Relaxed structures: La3Pt2CuIn3

In La3Pt2CuIn3, one La atom in 9 was replaced by Sr, Nd or Gd. All runs used one cell of 27 atoms, in which the atoms and the lattice relaxed.

La3Pt2CuIn3 (P31m), relaxed in PBEsol:
{"group": "P31m", "cell": {"a": 7.681, "c": 4.046}, "sites": [["Cu", "1a", 0, 0, 0.9994], ["In", "3c", 0, 0.7581, 0.4999], ["La", "3c", 0, 0.4178, 0.0003], ["Pt", "2b", "1/3", "2/3", 0.4999]]}

La3Pt2CuIn3 (P31m), relaxed in r2SCAN:
{"group": "P31m", "cell": {"a": 7.809, "c": 4.058}, "sites": [["Cu", "1a", 0, 0, 0.9995], ["In", "3c", 0, 0.7597, 0.4999], ["La", "3c", 0, 0.4193, 0.0003], ["Pt", "2b", "1/3", "2/3", 0.5001]]}

La3Pt2CuIn3 (P31m), relaxed in HSE06:
{"group": "P31m", "cell": {"a": 7.831, "c": 4.044}, "sites": [["Cu", "1a", 0, 0, 0.0005], ["In", "3c", 0, 0.2436, 0.5002], ["La", "3c", 0, 0.5806, 0.9998], ["Pt", "2b", "1/3", "2/3", 0.4999]]}

La3Pt2CuIn3 (P31m), relaxed in HISS:
{"group": "P31m", "cell": {"a": 7.827, "c": 4.042}, "sites": [["Cu", "1a", 0, 0, 0.9995], ["In", "3c", 0, 0.7565, 0.4998], ["La", "3c", 0, 0.4194, 0.0002], ["Pt", "2b", "1/3", "2/3", 0.5001]]}

Sr substituting for La in La3Pt2CuIn3 (P31m), 1 in 9, relaxed in PBEsol:
27
Lattice="7.6879 0.0152 4.0579 -3.8313 6.636 4.0589 -3.8571 -6.6503 4.0579" pbc="T T T"
In -0.917 -1.607 2.026
In 1.85 -0.01 2.026
In -0.931 1.612 2.029
La -2.231 3.864 4.041
La -2.264 -3.862 4.056
La 1.604 -2.779 4.061
La -3.221 -0.033 4.062
Cu 0.002 -0.003 4.061
La 4.476 0.029 4.056
La 1.639 2.773 4.062
Pt -0.051 -4.472 6.044
Pt 3.898 -2.192 6.044
Pt -3.784 -2.216 6.135
In -0.916 -1.61 6.094
In 1.852 -0.011 6.094
In -0.928 1.607 6.067
Pt -3.839 2.208 6.084
Pt 3.812 2.169 6.135
Pt 0.008 4.429 6.084
Cu 3.827 -6.628 8.114
Sr 1.585 -2.745 8.126
La -3.214 -0.007 8.113
Cu -0.025 0.043 8.12
La 1.613 2.78 8.113
In -0.936 -1.598 10.145
In 1.852 0.011 10.145
In -0.937 1.623 10.165

Sr substituting for La in La3Pt2CuIn3 (P31m), 1 in 9, relaxed in r2SCAN:
27
Lattice="7.8118 0.0109 4.0725 -3.897 6.7499 4.0734 -3.9153 -6.7598 4.0725" pbc="T T T"
In -0.926 -1.623 2.036
In 1.868 -0.01 2.036
In -0.941 1.63 2.035
La -2.292 -3.918 4.072
La 1.638 -2.837 4.077
La -3.287 -0.029 4.076
Cu 0 0 4.074
La 4.539 0.026 4.072
La 1.669 2.832 4.076
La -2.264 3.921 4.054
Pt -0.055 -4.553 6.064
Pt 3.97 -2.229 6.064
In -0.926 -1.623 6.112
In 1.868 -0.009 6.112
In -0.937 1.623 6.09
Pt -3.902 2.248 6.107
Pt 0.004 4.504 6.107
Pt -3.835 -2.251 6.156
Pt 3.867 2.196 6.156
Cu 3.893 -6.742 8.148
La -3.278 -0.007 8.142
Cu -0.023 0.04 8.146
La 1.645 2.835 8.142
Sr 1.616 -2.799 8.154
In -0.942 -1.609 10.183
In 1.865 0.011 10.183
In -0.945 1.637 10.202

Sr substituting for La in La3Pt2CuIn3 (P31m), 1 in 9, relaxed in HSE06:
27
Lattice="7.8284 0.0131 4.0673 -3.9033 6.7607 4.0682 -3.9256 -6.773 4.0673" pbc="T T T"
Cu -0.004 0.007 0.006
In -0.941 -1.647 2.033
In 1.897 -0.009 2.033
In -0.955 1.654 2.033
La -2.3 -3.926 4.067
La 1.641 -2.842 4.071
La -3.297 -0.029 4.069
Cu 0 0 4.066
La 4.55 0.029 4.067
La 1.674 2.841 4.069
La -2.268 3.928 4.051
Pt -0.054 -4.556 6.056
Pt -3.85 -2.258 6.146
Pt 3.973 -2.231 6.056
In -0.944 -1.644 6.096
In 1.896 -0.004 6.096
In -0.948 1.643 6.081
Pt 3.88 2.205 6.146
Pt -3.909 2.251 6.101
Pt 0.005 4.511 6.101
Sr 1.616 -2.798 8.142
La -3.28 -0.012 8.134
Cu -0.017 0.03 8.136
La 1.651 2.835 8.134
In -0.959 -1.634 10.178
In 1.895 0.013 10.178
In -0.955 1.654 10.188

Sr substituting for La in La3Pt2CuIn3 (P31m), 1 in 9, relaxed in HISS:
27
Lattice="7.821 0.0112 4.0668 -3.9011 6.7569 4.0674 -3.9202 -6.7676 4.0668" pbc="T T T"
Cu -0.003 0.005 0.007
In -0.94 -1.645 2.035
In 1.894 -0.009 2.035
In -0.954 1.653 2.031
La -2.298 -3.923 4.067
La 1.64 -2.841 4.072
La -3.296 -0.027 4.068
Cu 0 0 4.065
La 4.547 0.028 4.067
La 1.671 2.841 4.068
La -2.267 3.926 4.05
Pt -0.049 -4.549 6.059
Pt -3.851 -2.257 6.141
Pt 3.964 -2.232 6.059
In -0.944 -1.641 6.094
In 1.893 -0.003 6.094
In -0.946 1.639 6.08
Pt 3.881 2.207 6.141
Pt -3.905 2.251 6.1
Pt 0.003 4.508 6.1
Sr 1.615 -2.797 8.14
La -3.277 -0.012 8.133
Cu -0.014 0.025 8.134
La 1.649 2.832 8.133
In -0.956 -1.632 10.177
In 1.891 0.012 10.177
In -0.952 1.649 10.189

Gd substituting for La in La3Pt2CuIn3 (P31m), 1 in 9, spin-polarized, relaxed in PBEsol:
27
Lattice="7.686 0.0039 4.0085 -3.8394 6.65 4.0081 -3.8464 -6.6543 4.0085" pbc="T T T"
In -0.94 1.629 1.931
In -0.922 -1.615 2.006
In 1.86 -0.009 2.006
La -2.231 -3.876 4.008
La 1.605 -2.781 4.04
La -3.198 -0.005 4.003
Cu -0.004 0.007 4.008
La 4.473 -0.006 4.008
La 1.604 2.767 4.003
La -2.226 3.855 3.974
Cu -3.818 6.612 3.996
Pt -3.861 -2.225 5.97
In -0.927 -1.615 6.042
In 1.862 -0.005 6.042
In -0.931 1.612 6.02
Pt -3.84 2.214 6.008
Pt 3.858 2.231 5.97
Pt 0.003 4.432 6.008
In 2.897 -5.017 6.078
Pt 0.014 -4.418 6.06
Pt 3.819 -2.221 6.06
Gd 1.584 -2.744 8.016
La -3.219 0.007 8.02
Cu -0.008 0.014 8.035
La 1.603 2.791 8.02
In -0.921 -1.626 9.992
In 1.868 -0.016 9.992

Gd substituting for La in La3Pt2CuIn3 (P31m), 1 in 9, spin-polarized, relaxed in r2SCAN:
27
Lattice="7.8023 0.0075 4.0317 -3.894 6.7446 4.0305 -3.9077 -6.7532 4.0317" pbc="T T T"
In -0.948 1.642 1.935
In -0.929 -1.626 2.016
In 1.873 -0.009 2.016
La -2.264 -3.921 4.03
La -3.257 -0.009 4.026
Cu -0.004 0.008 4.029
La 4.528 0 4.03
La 1.637 2.816 4.026
La -2.249 3.896 3.996
Cu -3.87 6.703 4.016
La 1.634 -2.829 4.064
Pt -3.928 -2.262 6.002
Pt -3.897 2.244 6.042
Pt 3.923 2.271 6.002
Pt 0.005 4.497 6.042
In 2.943 -5.097 6.118
Pt 0.019 -4.475 6.095
Pt 3.866 -2.254 6.095
In -0.935 -1.628 6.079
In 1.877 -0.005 6.079
In -0.935 1.62 6.056
Gd 1.611 -2.79 8.063
La -3.278 0.005 8.067
Cu -0.006 0.01 8.084
La 1.635 2.841 8.067
In -0.927 -1.642 10.049
In 1.885 -0.018 10.049

Gd substituting for La in La3Pt2CuIn3 (P31m), 1 in 9, spin-polarized, relaxed in HSE06:
27
Lattice="7.8168 0.0047 4.0243 -3.9039 6.7618 4.0237 -3.9125 -6.7672 4.0243" pbc="T T T"
In -0.96 1.663 1.935
In -0.942 -1.65 2.01
In 1.9 -0.009 2.01
La -2.267 -3.929 4.022
La -3.265 -0.009 4.02
Cu -0.004 0.007 4.023
La 4.536 -0.001 4.022
La 1.64 2.823 4.02
La -2.255 3.905 3.988
Cu -3.882 6.724 4.008
La 1.638 -2.837 4.057
Pt -3.93 -2.265 5.996
In -0.95 1.645 6.045
Pt -3.903 2.252 6.03
Pt 3.926 2.27 5.996
Pt 0.001 4.506 6.03
In 2.939 -5.091 6.105
Pt 0.016 -4.49 6.081
Pt 3.88 -2.259 6.081
In -0.95 -1.649 6.069
In 1.903 -0.002 6.069
Gd 1.617 -2.801 8.049
La -3.284 0.007 8.052
Cu -0.009 0.015 8.07
La 1.636 2.848 8.052
In -0.941 -1.664 10.032
In 1.912 -0.016 10.032

Gd substituting for La in La3Pt2CuIn3 (P31m), 1 in 9, spin-polarized, relaxed in HISS:
27
Lattice="7.8114 0.0051 4.023 -3.9009 6.7565 4.0224 -3.9101 -6.7623 4.023" pbc="T T T"
In -0.959 1.661 1.929
In -0.94 -1.647 2.009
In 1.896 -0.01 2.009
La -2.265 -3.925 4.02
La -3.262 -0.009 4.018
Cu -0.003 0.006 4.022
La 4.532 -0.001 4.02
La 1.638 2.821 4.018
La -2.252 3.9 3.986
Cu -3.878 6.717 4.005
La 1.637 -2.835 4.056
Pt -3.93 -2.265 5.992
In -0.948 1.641 6.044
Pt -3.899 2.251 6.028
Pt 3.927 2.271 5.992
Pt 0.001 4.502 6.028
In 2.936 -5.086 6.107
Pt 0.019 -4.483 6.081
Pt 3.873 -2.259 6.081
In -0.949 -1.647 6.07
In 1.901 -0.002 6.07
Gd 1.616 -2.798 8.046
La -3.283 0.008 8.05
La 1.635 2.847 8.05
Cu -0.009 0.015 8.069
In -0.94 -1.663 10.027
In 1.91 -0.018 10.027
